Relaxed structures: MnF2

One point defect at a time was put into MnF2: F vacancy; Mn vacancy; H interstitial. The perfect cell has 24 atoms. Its lattice was held, and the atoms relaxed.

MnF2 (Pbcn), spin-polarized, relaxed in HSE06:
{"group": "Pbcn", "cell": {"a": 4.947, "b": 5.869, "c": 5.39}, "sites": [["F", "8d", 0.2261, 0.1109, 0.081], ["Mn", "4c", 0, 0.1672, 0.75]]}

MnF2 (Pbcn), spin-polarized, relaxed in PBEsol:
{"group": "Pbcn", "cell": {"a": 4.915, "b": 5.799, "c": 5.317}, "sites": [["F", "8d", 0.2278, 0.1101, 0.081], ["Mn", "4c", 0, 0.1687, 0.75]]}

A neutral F vacancy in MnF2 (Pbcn), 24-atom cell, spin-polarized, relaxed in HSE06:
23
Lattice="-4.9471 0 5.3902 4.9471 0 5.3902 -4.9471 5.8694 0" pbc="T T T"
Mn -2.469 1.97 1.35
Mn -4.925 4.907 1.334
F -1.101 0.641 2.237
F -1.356 3.591 2.28
F -3.841 5.198 3.122
F -3.585 2.268 3.151
Mn -0.007 0.982 4.047
Mn -2.472 3.918 4.069
F -6.065 5.218 4.947
F -6.281 2.272 4.955
F -1.365 2.281 4.96
F -1.08 5.237 4.96
F 1.125 0.664 5.827
F -3.614 3.608 5.832
F 1.38 3.625 5.824
Mn -2.582 1.849 6.688
Mn -4.96 4.918 6.758
F -1.393 3.561 7.582
F -1.126 0.667 7.661
F -3.598 2.282 8.531
F -3.826 5.247 8.551
Mn -2.444 3.901 9.387
Mn 0.04 0.983 9.483

A neutral F vacancy in MnF2 (Pbcn), 24-atom cell, spin-polarized, relaxed in PBEsol:
23
Lattice="-4.9151 0 5.3174 4.9151 0 5.3174 -4.9151 5.7993 0" pbc="T T T"
Mn -2.465 1.947 1.336
Mn -4.847 4.917 1.266
F -1.091 0.64 2.193
F -1.349 3.541 2.257
F -3.57 2.218 3.136
F -3.804 5.145 3.055
Mn -0.007 0.974 3.991
Mn -2.48 3.871 4.02
F -6.226 2.231 4.891
F -1.372 2.23 4.892
F -6.021 5.152 4.877
F -1.105 5.161 4.882
F 1.375 3.598 5.738
F 1.122 0.654 5.751
F -3.628 3.538 5.762
Mn -2.545 1.838 6.611
Mn -4.937 4.859 6.686
F -1.384 3.538 7.446
F -1.141 0.649 7.551
F -3.578 2.25 8.411
F -3.798 5.187 8.456
Mn -2.401 3.857 9.242
Mn 0.066 0.956 9.418

A neutral F vacancy in MnF2 (Pbcn), 24-atom cell, spin-polarized, relaxed in r2SCAN:
23
Lattice="-4.9402 0 5.3418 4.9402 0 5.3419 -4.9402 5.8008 0" pbc="T T T"
Mn -2.47 1.939 1.339
Mn -4.899 4.864 1.305
F -1.123 0.609 2.228
F -1.346 3.532 2.27
F -3.591 2.26 3.124
F -3.833 5.151 3.088
Mn -0.01 0.986 4.012
Mn -2.473 3.889 4.041
F -6.258 2.257 4.916
F -1.363 2.263 4.921
F -6.065 5.171 4.914
F -1.089 5.191 4.918
F 1.136 0.638 5.768
F -3.63 3.544 5.778
F 1.374 3.573 5.756
Mn -2.592 1.789 6.614
Mn -4.953 4.852 6.71
F -1.386 3.504 7.486
F -1.132 0.649 7.61
F -3.6 2.266 8.442
F -3.808 5.204 8.482
Mn -2.419 3.86 9.282
Mn 0.061 0.981 9.427

A neutral Mn vacancy in MnF2 (Pbcn), 24-atom cell, spin-polarized, relaxed in HSE06:
23
Lattice="-4.9471 0 5.3902 4.9471 0 5.3902 -4.9471 5.8694 0" pbc="T T T"
Mn -2.474 2.059 1.348
Mn -4.934 5.078 1.529
F -1.348 0.783 2.006
F -1.406 3.428 2.126
F -3.674 5.033 3.071
F -3.55 2.211 3.191
Mn -2.39 3.871 4.062
F -6.344 2.211 4.895
F -6.221 5.033 5.014
F -0.96 5.118 4.993
F -1.531 2.238 5.216
F -3.774 0.791 5.912
F -3.569 3.623 5.884
F 1.406 3.428 5.96
F 1.348 0.783 6.08
Mn -4.96 5.078 6.556
Mn -2.474 2.099 6.738
F -1.173 0.791 7.563
F -1.379 3.623 7.591
F -3.417 2.238 8.26
F -3.987 5.118 8.483
Mn 0 0.939 9.433
Mn -2.558 3.871 9.413

A neutral Mn vacancy in MnF2 (Pbcn), 24-atom cell, spin-polarized, relaxed in PBEsol:
23
Lattice="-4.9151 0 5.3174 4.9151 0 5.3174 -4.9151 5.7993 0" pbc="T T T"
Mn -2.458 1.999 1.329
Mn -4.901 4.981 1.495
F -1.313 0.733 1.994
F -1.4 3.407 2.133
F -3.606 4.979 3.039
F -3.57 2.202 3.148
Mn -2.401 3.808 3.99
F -6.26 2.202 4.828
F -6.225 4.979 4.937
F -1.019 5.064 4.889
F -1.532 2.346 5.032
F -3.595 3.612 5.738
F -3.786 0.71 5.823
F 1.4 3.407 5.843
F 1.313 0.733 5.982
Mn -4.929 4.981 6.481
Mn -2.458 2.021 6.647
F -1.129 0.71 7.47
F -1.32 3.612 7.555
F -3.383 2.346 8.261
F -3.896 5.064 8.404
Mn 0 0.91 9.305
Mn -2.515 3.808 9.303

A neutral Mn vacancy in MnF2 (Pbcn), 24-atom cell, spin-polarized, relaxed in r2SCAN:
23
Lattice="-4.9402 0 5.3418 4.9402 0 5.3419 -4.9402 5.8008 0" pbc="T T T"
Mn -2.47 2.013 1.335
Mn -4.917 4.992 1.526
F -1.342 0.741 2.011
F -1.395 3.405 2.114
F -3.638 5.005 3.062
F -3.561 2.207 3.153
Mn -2.375 3.825 4.018
F -6.319 2.207 4.86
F -0.977 5.066 4.947
F -6.242 5.005 4.951
F -1.525 2.26 5.119
F -3.584 3.575 5.801
F -3.783 0.744 5.852
F 1.395 3.405 5.899
F 1.342 0.741 6.002
Mn -4.963 4.992 6.487
Mn -2.47 2.045 6.677
F -1.157 0.744 7.503
F -1.356 3.575 7.554
F -3.416 2.26 8.236
F -3.963 5.066 8.408
Mn 0 0.932 9.348
Mn -2.566 3.825 9.337

A neutral H interstitial in MnF2 (Pbcn), 24-atom cell, spin-polarized, relaxed in HSE06:
25
Lattice="-4.9471 0 5.3902 4.9471 0 5.3902 -4.9471 5.8694 0" pbc="T T T"
Mn -2.428 1.852 1.298
Mn -4.934 4.783 1.338
F -1.117 0.547 2.233
F -1.211 3.403 2.207
H -2.081 5.268 3.03
F -3.479 2.23 3.11
F -4.12 4.93 3.265
Mn -2.395 3.983 3.915
Mn -0.038 0.921 4.017
F -6.246 2.207 4.905
F -1.316 2.303 4.887
F -1.056 5.124 4.972
F -6.161 5.209 5.017
F 1.181 0.56 5.733
F -3.533 3.553 5.728
F -3.809 0.585 5.841
F 1.408 3.507 5.83
Mn -2.442 1.933 6.656
Mn -4.892 4.82 6.674
F -0.93 0.738 7.531
F -1.399 3.533 7.615
F -3.536 2.131 8.496
F -3.821 5.128 8.502
Mn 0.094 0.94 9.404
Mn -2.451 3.827 9.417

A neutral H interstitial in MnF2 (Pbcn), 24-atom cell, spin-polarized, relaxed in PBEsol:
25
Lattice="-4.9151 0 5.3174 4.9151 0 5.3174 -4.9151 5.7993 0" pbc="T T T"
Mn -2.392 1.823 1.282
Mn -4.901 4.724 1.326
F -1.066 3.212 2.109
F -1.145 0.489 2.229
H -1.983 4.979 2.821
F -3.451 2.274 3.078
F -4.083 4.907 3.258
Mn -2.429 3.988 3.912
Mn -0.052 0.956 3.976
F -6.206 2.187 4.809
F -1.317 2.31 4.83
F -1.098 5.071 4.9
F -6.148 5.175 4.967
F 1.174 0.563 5.671
F -3.52 3.519 5.662
F -3.812 0.591 5.767
F 1.392 3.479 5.759
Mn -2.439 1.901 6.58
Mn -4.897 4.755 6.608
F -0.921 0.765 7.425
F -1.381 3.497 7.514
F -3.502 2.104 8.401
F -3.801 5.09 8.405
Mn 0.095 0.964 9.261
Mn -2.437 3.807 9.293

A neutral H interstitial in MnF2 (Pbcn), 24-atom cell, spin-polarized, relaxed in r2SCAN:
25
Lattice="-4.9402 0 5.3418 4.9402 0 5.3419 -4.9402 5.8008 0" pbc="T T T"
Mn -2.415 1.816 1.29
Mn -4.93 4.705 1.326
F -1.122 0.515 2.221
F -1.174 3.331 2.211
H -2.138 5.207 2.932
F -3.457 2.225 3.087
F -4.185 4.818 3.295
Mn -2.415 3.992 3.868
Mn -0.045 0.931 3.991
F -1.307 2.316 4.841
F -6.212 2.21 4.873
F -1.068 5.076 4.909
F -6.195 5.193 5.012
F 1.219 0.523 5.657
F -3.532 3.49 5.668
F -3.814 0.556 5.8
F 1.399 3.446 5.778
Mn -2.43 1.882 6.589
Mn -4.883 4.749 6.616
F -0.862 0.769 7.436
F -1.407 3.486 7.539
F -3.514 2.09 8.426
F -3.803 5.078 8.427
Mn 0.101 0.948 9.317
Mn -2.439 3.797 9.335
